Relaxed structures: InGa7P8

In InGa7P8, one P atom in 24 (site 8 of 8) was replaced by N or Sb. All runs used one cell of 48 atoms, in which the atoms and the lattice relaxed.

InGa7P8 (R3m), relaxed in HSE06:
{"group": "R3m", "cell": {"a": 3.901, "c": 76.626}, "sites": [["Ga", "3a", 0, 0, 0], ["Ga", "3a", 0, 0, 0.123], ["Ga", "3a", 0, 0, 0.2513], ["Ga", "3a", 0, 0, 0.3744], ["Ga", "3a", 0, 0, 0.6257], ["Ga", "3a", 0, 0, 0.7487], ["Ga", "3a", 0, 0, 0.877], ["In", "3a", 0, 0, 0.5003], ["P", "3a", 0, 0, 0.0309], ["P", "3a", 0, 0, 0.1537], ["P", "3a", 0, 0, 0.2822], ["P", "3a", 0, 0, 0.4052], ["P", "3a", 0, 0, 0.5335], ["P", "3a", 0, 0, 0.6566], ["P", "3a", 0, 0, 0.7796], ["P", "3a", 0, 0, 0.9079]]}

InGa7P8 (R3m), relaxed in r2SCAN+rVV10:
{"group": "R3m", "cell": {"a": 3.881, "c": 76.28}, "sites": [["Ga", "3a", 0, 0, 0], ["Ga", "3a", 0, 0, 0.1229], ["Ga", "3a", 0, 0, 0.2514], ["Ga", "3a", 0, 0, 0.3743], ["Ga", "3a", 0, 0, 0.6257], ["Ga", "3a", 0, 0, 0.7486], ["Ga", "3a", 0, 0, 0.8771], ["In", "3a", 0, 0, 0.5004], ["P", "3a", 0, 0, 0.0309], ["P", "3a", 0, 0, 0.1536], ["P", "3a", 0, 0, 0.2823], ["P", "3a", 0, 0, 0.4052], ["P", "3a", 0, 0, 0.5336], ["P", "3a", 0, 0, 0.6566], ["P", "3a", 0, 0, 0.7795], ["P", "3a", 0, 0, 0.908]]}

N substituting for P (site 8 of 8) in InGa7P8 (R3m), 1 in 24, relaxed in HSE06:
48
Lattice="0 6.7057 -0.0001 -5.8073 3.3528 0 0 -2.2355 25.3562" pbc="T T T"
P 0 -0.039 2.245
P -1.902 3.372 2.245
P -3.905 6.725 2.245
Ga -3.86 2.242 3.035
Ga 0 2.222 3.036
Ga -1.947 5.594 3.035
P -3.86 2.242 5.4
P 0 2.222 5.4
P -1.947 5.595 5.4
Ga -1.936 1.117 6.198
Ga -3.871 4.47 6.197
Ga 0 4.471 6.166
P 0 4.471 8.539
P -1.936 1.117 8.559
P -3.871 4.47 8.559
Ga 0 -0.002 9.337
Ga -1.932 3.354 9.337
Ga -3.875 6.707 9.337
P 0 0.001 11.688
P -1.932 3.352 11.688
P -3.876 6.705 11.688
In -3.871 2.236 12.717
In 0 2.234 12.731
In -1.937 5.589 12.717
P -3.871 2.235 15.257
P 0 2.235 15.275
P -1.936 5.588 15.257
Ga -1.941 1.114 16.054
Ga -3.866 4.467 16.054
Ga 0 4.477 16.053
P -1.952 1.108 18.419
P -3.856 4.461 18.419
P 0 4.489 18.418
Ga 0 0.031 19.206
Ga -1.909 3.337 19.206
Ga -3.898 6.69 19.206
P 0 0.041 21.571
P -1.9 3.332 21.571
P -3.908 6.685 21.571
Ga -3.872 2.235 22.268
Ga -1.936 5.588 22.268
Ga 0 2.235 22.547
P -3.872 2.235 24.596
N 0 2.235 24.578
P -1.936 5.588 24.596
Ga -1.702 1.252 25.235
Ga 0 4.201 25.234
Ga -4.105 4.605 25.235

N substituting for P (site 8 of 8) in InGa7P8 (R3m), 1 in 24, relaxed in PBEsol:
48
Lattice="0 6.675 -0.0001 -5.7808 3.3375 -0.0001 0 -2.2255 25.2458" pbc="T T T"
P 0 -0.038 2.235
P -1.894 3.357 2.235
P -3.887 6.694 2.235
Ga -3.842 2.232 3.021
Ga 0 2.211 3.021
Ga -1.939 5.57 3.021
P -3.841 2.232 5.374
P 0 2.21 5.375
P -1.939 5.569 5.374
Ga 0 4.45 6.133
Ga -1.927 1.112 6.169
Ga -3.854 4.45 6.169
P -1.928 1.112 8.519
P -3.853 4.449 8.519
P 0 4.451 8.495
Ga 0 -0.003 9.291
Ga -1.922 3.338 9.291
Ga -3.859 6.676 9.291
P 0 0.002 11.63
P -1.922 3.336 11.63
P -3.859 6.674 11.63
In -3.853 2.226 12.666
In 0 2.223 12.683
In -1.928 5.563 12.666
P -3.853 2.225 15.195
P 0 2.224 15.216
P -1.927 5.563 15.195
Ga -1.933 1.109 15.988
Ga -3.848 4.446 15.988
Ga 0 4.457 15.986
P -1.944 1.103 18.342
P -3.837 4.44 18.342
P 0 4.469 18.341
Ga 0 0.031 19.124
Ga -1.899 3.322 19.124
Ga -3.882 6.659 19.124
P 0 0.042 21.479
P -1.891 3.316 21.478
P -3.89 6.654 21.478
Ga -3.854 2.225 22.171
Ga -1.927 5.562 22.171
Ga 0 2.225 22.447
P -3.854 2.225 24.493
N 0 2.225 24.472
P -1.927 5.562 24.493
Ga -1.695 1.246 25.124
Ga 0 4.183 25.124
Ga -4.085 4.583 25.124

N substituting for P (site 8 of 8) in InGa7P8 (R3m), 1 in 24, relaxed in r2SCAN:
48
Lattice="0 6.6929 -0.0001 -5.7963 3.3465 0 0 -2.2313 25.3169" pbc="T T T"
P 0 -0.039 2.244
P -1.898 3.366 2.244
P -3.898 6.712 2.244
Ga -3.853 2.238 3.031
Ga 0 2.218 3.032
Ga -1.943 5.584 3.031
P -3.853 2.238 5.39
P 0 2.217 5.391
P -1.944 5.584 5.39
Ga -1.932 1.115 6.185
Ga -3.864 4.462 6.185
Ga 0 4.462 6.154
P -1.933 1.115 8.541
P -3.864 4.461 8.541
P 0 4.463 8.52
Ga 0 -0.002 9.316
Ga -1.928 3.347 9.316
Ga -3.868 6.694 9.316
P 0 0.001 11.66
P -1.928 3.346 11.66
P -3.869 6.692 11.66
In -3.863 2.231 12.699
In 0 2.23 12.713
In -1.933 5.578 12.699
P -3.864 2.231 15.241
P -1.932 5.577 15.241
P 0 2.23 15.259
Ga -1.938 1.112 16.035
Ga -3.859 4.458 16.035
Ga 0 4.468 16.034
P -1.948 1.106 18.394
P -3.849 4.453 18.394
P 0 4.48 18.394
Ga 0 0.03 19.179
Ga -1.906 3.331 19.179
Ga -3.891 6.677 19.179
P 0 0.04 21.538
P -1.897 3.326 21.538
P -3.899 6.673 21.538
Ga -3.864 2.231 22.234
Ga -1.932 5.577 22.234
Ga 0 2.231 22.509
N 0 2.231 24.541
P -3.864 2.231 24.557
P -1.932 5.577 24.557
Ga -1.702 1.248 25.199
Ga 0 4.196 25.199
Ga -4.094 4.594 25.199

N substituting for P (site 8 of 8) in InGa7P8 (R3m), 1 in 24, relaxed in r2SCAN+rVV10:
48
Lattice="0 6.6727 -0.0001 -5.7787 3.3363 0 0 -2.2245 25.2466" pbc="T T T"
P 0 -0.039 2.236
P -1.892 3.356 2.236
P -3.886 6.692 2.236
Ga -3.84 2.231 3.022
Ga 0 2.21 3.022
Ga -1.939 5.568 3.022
P -3.84 2.231 5.374
P 0 2.21 5.375
P -1.938 5.567 5.374
Ga 0 4.449 6.134
Ga -1.927 1.112 6.168
Ga -3.852 4.448 6.168
P -1.927 1.112 8.517
P -3.852 4.448 8.517
P 0 4.449 8.494
Ga 0 -0.002 9.289
Ga -1.922 3.337 9.289
Ga -3.857 6.674 9.289
P 0 0.002 11.626
P -1.921 3.335 11.626
P -3.857 6.672 11.626
In -3.851 2.225 12.666
In 0 2.223 12.682
In -1.927 5.561 12.666
P -3.852 2.224 15.199
P 0 2.224 15.219
P -1.927 5.561 15.199
Ga -1.932 1.108 15.991
Ga -3.846 4.445 15.991
Ga 0 4.455 15.99
P -1.942 1.103 18.344
P -3.836 4.439 18.344
P 0 4.467 18.343
Ga 0 0.031 19.127
Ga -1.899 3.321 19.127
Ga -3.88 6.657 19.126
P 0 0.041 21.48
P -1.89 3.315 21.479
P -3.888 6.652 21.479
Ga -3.852 2.224 22.172
Ga -1.926 5.56 22.172
Ga 0 2.224 22.448
P -3.852 2.224 24.491
N 0 2.224 24.473
P -1.926 5.56 24.491
Ga -1.696 1.245 25.127
Ga 0 4.182 25.127
Ga -4.083 4.581 25.127

Sb substituting for P (site 8 of 8) in InGa7P8 (R3m), 1 in 24, relaxed in HSE06:
48
Lattice="0 6.79 -0.0001 -5.8803 3.395 0 0 -2.2636 25.6632" pbc="T T T"
Ga 0 0.17 0.081
Ga -2.107 3.31 0.081
Ga -3.773 6.705 0.081
P 0 0.024 2.444
P -1.981 3.383 2.444
P -3.899 6.778 2.444
Ga -3.927 2.26 3.214
Ga 0 2.271 3.214
Ga -1.954 5.655 3.214
P -3.928 2.259 5.582
P 0 2.272 5.582
P -1.953 5.654 5.582
Ga -1.96 1.132 6.344
Ga -3.92 4.527 6.344
Ga 0 4.526 6.363
P -1.96 1.132 8.714
P -3.921 4.527 8.714
P 0 4.526 8.727
Ga 0 0.001 9.484
Ga -1.962 3.394 9.484
Ga -3.918 6.789 9.483
P 0 -0.001 11.839
P -1.963 3.395 11.839
P -3.918 6.79 11.839
In -3.921 2.263 12.843
In 0 2.264 12.834
In -1.96 5.658 12.843
P -3.92 2.263 15.39
P 0 2.263 15.379
P -1.96 5.658 15.39
Ga -1.956 1.134 16.156
Ga -3.924 4.529 16.156
Ga 0 4.522 16.157
P -1.95 1.137 18.525
P -3.93 4.532 18.525
P 0 4.515 18.525
Ga 0 -0.02 19.293
Ga -1.977 3.405 19.293
Ga -3.903 6.8 19.293
P 0 -0.023 21.662
P -1.98 3.406 21.662
P -3.9 6.801 21.662
Ga 0 2.263 22.317
Ga -3.92 2.263 22.484
Ga -1.96 5.658 22.484
P -3.92 2.263 24.883
Sb 0 2.263 24.892
P -1.96 5.658 24.883

Sb substituting for P (site 8 of 8) in InGa7P8 (R3m), 1 in 24, relaxed in PBEsol:
48
Lattice="0 6.7573 -0.0001 -5.8521 3.3787 -0.0001 0 -2.2529 25.5463" pbc="T T T"
Ga 0 0.174 0.082
Ga -2.101 3.292 0.082
Ga -3.751 6.67 0.082
P 0 0.024 2.432
P -1.972 3.367 2.432
P -3.881 6.745 2.432
Ga -3.909 2.248 3.198
Ga 0 2.261 3.197
Ga -1.943 5.627 3.198
P -3.91 2.248 5.555
P 0 2.262 5.554
P -1.942 5.626 5.555
Ga -1.95 1.126 6.311
Ga -3.902 4.505 6.311
Ga 0 4.504 6.333
P -1.95 1.126 8.67
P -3.902 4.505 8.67
P 0 4.504 8.686
Ga 0 0.001 9.435
Ga -1.954 3.378 9.435
Ga -3.898 6.756 9.435
P 0 -0.001 11.779
P -1.954 3.379 11.778
P -3.898 6.758 11.778
In -3.902 2.252 12.79
In 0 2.253 12.779
In -1.95 5.63 12.79
P -3.902 2.252 15.327
P 0 2.253 15.312
P -1.95 5.631 15.327
Ga -1.946 1.129 16.086
Ga -3.906 4.507 16.086
Ga 0 4.5 16.087
P -1.939 1.133 18.444
P -3.913 4.511 18.444
P 0 4.491 18.444
Ga 0 -0.021 19.207
Ga -1.969 3.389 19.207
Ga -3.883 6.767 19.207
P 0 -0.024 21.565
P -1.972 3.39 21.565
P -3.881 6.769 21.565
Ga 0 2.252 22.212
Ga -3.901 2.252 22.383
Ga -1.951 5.631 22.383
P -3.901 2.252 24.769
Sb 0 2.252 24.78
P -1.951 5.631 24.769

Sb substituting for P (site 8 of 8) in InGa7P8 (R3m), 1 in 24, relaxed in r2SCAN:
48
Lattice="0 6.7762 -0.0001 -5.8684 3.3881 0 0 -2.259 25.6207" pbc="T T T"
Ga 0 0.171 0.081
Ga -2.104 3.303 0.081
Ga -3.764 6.691 0.081
P 0 0.025 2.438
P -1.977 3.376 2.438
P -3.891 6.764 2.438
Ga -3.919 2.255 3.207
Ga 0 2.267 3.206
Ga -1.949 5.643 3.207
P -3.92 2.254 5.569
P 0 2.268 5.569
P -1.948 5.642 5.569
Ga -1.956 1.129 6.329
Ga -3.912 4.518 6.329
Ga 0 4.517 6.349
P -1.956 1.129 8.694
P -3.913 4.518 8.694
P 0 4.517 8.707
Ga 0 0.001 9.461
Ga -1.959 3.387 9.461
Ga -3.91 6.776 9.461
P 0 -0.001 11.81
P -1.959 3.388 11.81
P -3.909 6.776 11.81
In -3.913 2.258 12.824
In 0 2.259 12.814
In -1.955 5.646 12.824
P -3.913 2.258 15.373
P 0 2.259 15.361
P -1.956 5.647 15.373
Ga -1.952 1.132 16.137
Ga -3.916 4.52 16.136
Ga 0 4.513 16.137
P -1.946 1.135 18.5
P -3.923 4.523 18.5
P 0 4.505 18.5
Ga 0 -0.02 19.265
Ga -1.974 3.398 19.265
Ga -3.895 6.786 19.265
P 0 -0.023 21.629
P -1.976 3.4 21.629
P -3.892 6.788 21.629
Ga 0 2.259 22.281
Ga -3.912 2.259 22.45
Ga -1.956 5.647 22.45
P -3.912 2.258 24.844
P -1.956 5.647 24.844
Sb 0 2.258 24.851

Sb substituting for P (site 8 of 8) in InGa7P8 (R3m), 1 in 24, relaxed in r2SCAN+rVV10:
48
Lattice="0 6.7553 -0.0001 -5.8503 3.3776 0 0 -2.2521 25.5464" pbc="T T T"
Ga 0 0.171 0.081
Ga -2.099 3.292 0.081
Ga -3.752 6.67 0.081
P 0 0.024 2.431
P -1.971 3.365 2.431
P -3.879 6.743 2.431
Ga -3.908 2.248 3.197
Ga 0 2.26 3.196
Ga -1.943 5.625 3.197
P -3.908 2.247 5.553
P 0 2.261 5.552
P -1.942 5.625 5.553
Ga -1.95 1.126 6.309
Ga -3.9 4.504 6.309
Ga 0 4.503 6.33
P -1.95 1.126 8.667
P -3.901 4.504 8.667
P 0 4.503 8.682
Ga 0 0.001 9.433
Ga -1.953 3.377 9.432
Ga -3.898 6.755 9.432
P 0 -0.001 11.774
P -1.953 3.378 11.774
P -3.897 6.756 11.774
In -3.901 2.251 12.79
In 0 2.252 12.779
In -1.949 5.629 12.789
P -3.9 2.251 15.33
P 0 2.252 15.317
P -1.95 5.629 15.33
Ga -1.946 1.128 16.09
Ga -3.904 4.506 16.09
Ga 0 4.499 16.091
P -1.939 1.132 18.447
P -3.911 4.51 18.447
P 0 4.491 18.447
Ga 0 -0.021 19.21
Ga -1.968 3.388 19.21
Ga -3.882 6.765 19.21
P 0 -0.024 21.567
P -1.971 3.389 21.567
P -3.879 6.767 21.567
Ga 0 2.252 22.215
Ga -3.9 2.252 22.385
Ga -1.95 5.629 22.385
P -3.9 2.251 24.771
Sb 0 2.251 24.779
P -1.95 5.629 24.771
